Crystal record: Tl2Ga2SeTe3 (Fmm2)

This crystal was built from In2Ga2SeTe3 (Fmm2; itself made from InGaTe2 by substitution) by replacing In by Tl.

Method
We optimised the atoms and lattice with plane-wave PBE in VASP, keeping the symmetry. We then ran r2SCAN (GPAW) on the result. For comparison we relaxed it with the machine-learned potential PET-OMat-S.

Computing times, on virtual CPUs of a shared server
Method | k-points | One run
PBE (VASP) | 5×5×5 | not given
r2SCAN (GPAW) | 5×5×5 | 10 min on 4 CPUs
PET-OMat-S | n/a | under 1 s on 1 CPU
One run is the wall time to compute the 8-atom cell from scratch, at fixed geometry with those k-points, plus any analysis of its bands, orbitals and charges, which differs between methods.

Spin-orbit coupling is left out of the properties listed below, though the crystal holds Te and Tl.

Structure
Orthorhombic, Fmm2 (No. 42), with a = 6.824 Å, b = 12.065 Å, c = 12.172 Å
Ga 8d (0.243, 0, 0.0034)
Se 4a (0, 0, 0.1539)
Tl 8b (1/4, 1/4, 0.2519)
Te 8c (0, 0.3313, 0.0027), 4a (0, 0, 0.8301)

Ga has 1 Se at 2.47 and 3 Te at 2.68 to 2.69 Å.

Stability
At 0 K, PET-OMat-S finds a vibration that is very soft or unstable.

Properties
Property | Method and value
Band gap (eV) | PBE gives 0.53, r2SCAN gives 0.81
Formation energy (eV/atom) | PBE gives −0.410, PET-OMat-S gives −0.423
Volume per atom (Å³) | PBE gives 31.31, PET-OMat-S gives 31.44
Harmonic-mean electron mass (m_e) | PBE gives 0.481
Harmonic-mean hole mass (m_e) | PBE gives 0.52

In PBE the gap is direct; the valence edge is mainly Te p and Tl s; the conduction edge is mainly Tl p.